HfCoNiSi3 (R3m)

The starting structure is that of CoSi2 (Fm-3m), with 1/2 of the Co replaced by Ni and 1/4 of the Si replaced by Hf in one ordered arrangement.

Method
VASP relaxed the cell in r2SCAN, with PBE PAW potentials (Si, Co, Ni, Hf_pv), a 450 eV cutoff, Gaussian smearing of 0.1 eV. That geometry also served for the hybrid HSE06 (VASP). A copy was also relaxed with PBEsol (GPAW) and the machine-learned potential PET-OMat-S.

Computing times, on virtual CPUs of a shared Intel Xeon server
Method | k-points | One run
r2SCAN (VASP) | 10×10×10 | not given
r2SCAN (GPAW) | 10×10×10 | 11 min on 8 CPUs
PBEsol (GPAW) | 10×10×10 | 3.9 min on 8 CPUs
r2SCAN-L (VASP) | 10×10×10 | not given
SCAN (VASP) | 10×10×10 | not given
HSE06 (VASP) | 8×8×8 | not given
PET-OMat-S | n/a | under 1 s on 1 CPU
PBEsol+DMFT (w2dynamics) | 10×10×10 | not given
One run is the wall time to compute the 6-atom cell from scratch, at fixed geometry with those k-points, plus any analysis of its bands, orbitals and charges, which differs between methods. HSE06 (VASP) takes its exact exchange from every second k-point along each axis. DMFT's k-points and times are for primitive cells, which can have fewer atoms, and one run covers its bands and all the iterations of its loop.

The properties listed below are for a state with no moment on Co or Ni. HSE06 tends to make a metal's bands too wide and its moments too large, so a GGA is often nearer to measurement. The density of states is a broadened average over interpolated bands, and can be 20% or more from the value at the Fermi level itself. The k-mesh alone can make changes of about 3% in the density of states, so its trend here is hardly resolved.

Structure
Trigonal, R3m (No. 160, hexagonal axes), with a = 3.861 Å, c = 20.041 Å
Si 3a (0, 0, 0.6340), 3a (0, 0, 0.3752), 3a (0, 0, 0.1204)
Co 3a (0, 0, 0.0040)
Ni 3a (0, 0, 0.4894)
Hf 3a (0, 0, 0.8770)

Properties
Method | Formation energy (eV/atom) | Volume per atom (Å³) | Bulk modulus (GPa) | Density of states at E_F (states/eV per atom)
r2SCAN | −0.486 | 14.38 | n/a | 0.31
HSE06 | n/a | n/a | n/a | 0.23
PBEsol | −0.565 | 14.39 | n/a | 0.35
PET-OMat-S | −0.510 | 14.60 | 149 | n/a

It has no band gap in r2SCAN. It has none in HSE06 either. Dynamical mean-field theory (PBEsol+DMFT in w2dynamics; U = 7.3 eV and J = 0.88 eV on Co d; U = 8.5 eV and J = 0.93 eV on Ni d) describes the paramagnet at 600 K. Such results depend on U and J. The paramagnet is a Fermi liquid. It has a mass enhancement of 1.1 and no large unscreened d moment.

Stability
At 0 K, PET-OMat-S finds no imaginary vibration in a supercell of 24 atoms.